Relaxed structures from a DFT study of Ge on As's site in As2Se3 (P21/c)

They can include metastable forms and reference structures, such as a clean host or a free molecule. Learned potentials proposed many of the starting structures, and made any amorphous part.

A periodic cell (As23GeSe36, charge +1), relaxed in DD-RSH-CAM:
60
Lattice="0 9.9959 0 0.1042 0 12.0943 12.9675 0 0.0064" pbc="T T T"
As 8.089 6.798 0.13
As 3.761 6.745 0.155
As 12.435 6.781 0.158
Se 0.111 8.804 1.216
Se 4.383 8.785 1.201
Se 8.743 8.835 1.155
Se 6.22 2.018 1.473
Se 10.574 2.061 1.527
Se 1.913 2.01 1.558
Se 2.234 5.914 1.848
Se 6.585 5.962 1.833
Se 10.88 5.969 1.841
As 10.307 8.069 2.832
As 1.656 7.998 2.877
As 5.963 8.039 2.853
As 9.066 3.079 3.147
As 4.786 3.04 3.162
As 0.499 3.008 3.267
Se 8.46 0.948 4.073
Se 4.248 0.931 4.18
Se 12.796 0.91 4.236
Se 0.265 6.987 4.586
Se 4.605 7.006 4.574
Se 8.937 7.045 4.558
Se 6.334 3.814 4.827
Se 2.069 3.742 4.93
Se 10.591 3.77 4.868
As 11.098 1.641 5.799
As 6.964 1.738 5.796
As 2.764 1.698 5.93
As 1.657 8.171 6.199
As 5.976 8.199 6.192
As 10.351 8.182 6.178
Se 6.67 6.183 7.246
Se 2.312 6.145 7.259
Se 10.96 6.16 7.264
Se 8.416 2.951 7.351
Se 12.493 2.717 7.492
Se 4.162 2.883 7.544
Se 8.793 9.069 7.831
Se 0.153 9.03 7.892
Se 4.457 9.017 7.892
As 3.871 6.927 8.911
As 8.213 7.002 8.903
As 12.541 6.95 8.913
As 7.251 1.893 9.142
As 2.767 1.904 9.269
Ge 11.424 2.361 9.569
Se 6.666 3.927 10.223
Se 2.178 4.006 10.276
Se 9.341 1.238 10.411
Se 10.776 4.428 10.488
Se 2.488 7.937 10.628
Se 6.816 7.997 10.617
Se 11.188 8.004 10.631
Se 4.341 1.145 10.911
Se 12.893 1.21 11.022
As 5.034 3.19 11.885
As 0.696 3.24 12.034
As 9.331 3.161 11.968

A periodic cell (As23GeSe36, charge -1), relaxed in DD-RSH-CAM:
60
Lattice="0 9.9959 0 0.1042 0 12.0943 12.9675 0 0.0064" pbc="T T T"
As 12.415 6.747 0.145
As 3.8 6.756 0.158
As 8.136 6.759 0.154
Se 0.126 8.787 1.173
Se 4.459 8.803 1.177
Se 8.776 8.809 1.181
Se 6.203 2.049 1.474
Se 10.547 2.038 1.473
Se 1.959 2.062 1.476
Se 2.281 5.94 1.856
Se 6.612 5.954 1.861
Se 10.897 5.958 1.86
As 1.675 8.043 2.846
As 6.021 8.056 2.848
As 10.335 8.064 2.858
As 4.809 3.032 3.201
As 9.172 3.024 3.2
As 0.565 3.061 3.171
Se 4.237 0.941 4.217
Se 8.552 0.94 4.213
Se 12.952 0.971 4.187
Se 0.303 7.045 4.578
Se 4.649 7.057 4.581
Se 8.954 7.066 4.584
Se 2.125 3.838 4.831
Se 6.381 3.806 4.86
Se 10.73 3.795 4.853
As 2.707 1.806 5.907
As 7.043 1.781 5.911
As 11.455 1.792 5.93
As 1.687 8.225 6.2
As 6.032 8.231 6.209
As 10.342 8.239 6.214
Se 2.346 6.181 7.231
Se 6.692 6.182 7.227
Se 10.985 6.178 7.225
Se 4.098 2.958 7.533
Se 8.432 2.952 7.531
Se 12.815 2.966 7.499
Se 0.169 9.038 7.896
Se 4.507 9.043 7.905
Se 8.836 9.059 7.921
As 3.913 6.937 8.891
As 8.251 6.946 8.895
As 12.529 6.938 8.902
Ge 11.327 1.816 9.204
As 2.684 1.96 9.249
As 7.04 1.967 9.26
Se 2.148 4.06 10.25
Se 6.438 4.067 10.248
Se 10.808 4.027 10.271
Se 2.534 7.935 10.618
Se 6.859 7.936 10.619
Se 11.163 7.964 10.623
Se 13.025 1.139 10.917
Se 4.276 1.195 10.903
Se 8.566 1.222 10.948
As 0.612 3.171 11.928
As 4.921 3.229 11.947
As 9.295 3.278 11.941

A periodic cell (As23GeSe36, net moment 1 μB), relaxed in DD-RSH-CAM:
60
Lattice="0 9.9959 0 0.1042 0 12.0943 12.9675 0 0.0064" pbc="T T T"
As 3.78 6.749 0.161
As 8.107 6.764 0.154
As 12.422 6.759 0.156
Se 0.117 8.79 1.199
Se 4.422 8.791 1.194
Se 8.757 8.807 1.18
Se 1.925 2.048 1.482
Se 6.225 2.033 1.461
Se 10.571 2.058 1.491
Se 2.253 5.929 1.856
Se 6.587 5.947 1.857
Se 10.895 5.953 1.86
As 1.669 8.024 2.866
As 5.99 8.041 2.858
As 10.315 8.053 2.857
As 0.54 3.039 3.2
As 4.828 3.026 3.191
As 9.14 3.043 3.183
Se 4.268 0.921 4.197
Se 8.528 0.936 4.157
Se 12.897 0.937 4.181
Se 0.288 7.02 4.588
Se 4.622 7.032 4.588
Se 8.941 7.041 4.584
Se 2.114 3.786 4.864
Se 6.386 3.799 4.854
Se 10.682 3.774 4.867
As 2.747 1.742 5.901
As 11.338 1.714 5.865
As 7.037 1.751 5.876
As 1.668 8.207 6.207
As 6.007 8.213 6.207
As 10.337 8.209 6.203
Se 2.328 6.17 7.245
Se 6.674 6.177 7.242
Se 10.972 6.169 7.251
Se 4.124 2.917 7.531
Se 8.463 2.928 7.476
Se 12.727 2.87 7.457
Se 0.154 9.041 7.902
Se 4.489 9.031 7.907
Se 8.811 9.053 7.894
As 3.891 6.934 8.905
As 12.533 6.947 8.913
As 8.228 6.957 8.908
As 7.146 1.922 9.229
As 2.729 1.93 9.256
Ge 11.373 2.122 9.365
Se 2.148 4.031 10.247
Se 6.544 4.007 10.24
Se 10.799 4.245 10.357
Se 2.512 7.937 10.628
Se 6.833 7.947 10.627
Se 11.165 7.974 10.634
Se 8.898 1.223 10.767
Se 4.306 1.176 10.912
Se 12.919 1.159 10.959
As 4.975 3.219 11.92
As 0.623 3.207 11.951
As 9.309 3.264 11.97
